Crystal record: Mg2V2Zr (I4/mmm)

This crystal was modelled from Mg2Hf2Zr (I4/mmm) by replacing Hf by V.

Structure relaxed by r2SCAN in a DFT program. Relaxed separately: the hybrid HSE06, PBEsol and the machine-learned potential PET-OMAD-S.

Computing times, on virtual CPUs of a shared Intel Xeon server
Method | k-points | One run
r2SCAN | 12×12×12 | 2.5 min on 1 CPU
PBEsol | 12×12×12 | 1.9 min on 1 CPU
HSE06 | 10×10×10 | 59 s on 8 CPUs
PET-OMAD-S | n/a | under 1 s on 1 CPU
One run is the wall time to compute the 5-atom cell from scratch, at fixed geometry with those k-points, plus any analysis of its bands, orbitals and charges, which differs between methods.

A machine-learned potential finds that this structure, once disturbed, distorts and gains at least 103 meV per atom. The properties listed below are for a state without spin. A further run found that under PBEsol a magnetic state lies lower, so the missing moment comes from the set-up and isn't that functional's prediction. Bulk Mg2V2Zr was computed without spin, since parallel spins gain little or nothing in it. At its relaxed geometry under PBEsol, an antiparallel start keeps its moments and ends about 20 meV per magnetic atom lower, so the moment, gap and stability given are not the ground state's. HSE06 tends to make a metal's bands too wide and its moments too large, so a GGA is often nearer to measurement. The density of states is a broadened average over interpolated bands, and can be 20% or more from the value at the Fermi level itself.

Tetragonal, I4/mmm (No. 139), with a = 2.789 Å, c = 23.348 Å
Mg 4e (0, 0, 0.1945)
Zr 2a (0, 0, 0)
V 4e (0, 0, 0.4012)

At 0 K, r2SCAN finds no imaginary vibration at the zone centre, though PBEsol finds almost no stiffness against one strain. In r2SCAN it is unstable against its elements, as long as it has no moment.

Method | Formation energy (eV/atom) | Volume per atom (Å³) | Density of states at E_F (states/eV per atom) | Highest phonon at Γ (cm⁻¹)
r2SCAN | 0.348 | 18.16 | 0.95 | 259
HSE06 | 0.370 | 18.08 | 0.62 | n/a
PBEsol | 0.357 | 17.72 | 1.10 | 256
PET-OMAD-S | 0.365 | 17.71 | n/a | 252

It has no band gap in r2SCAN, and the states at the Fermi level are mainly V d. It has none in HSE06 either.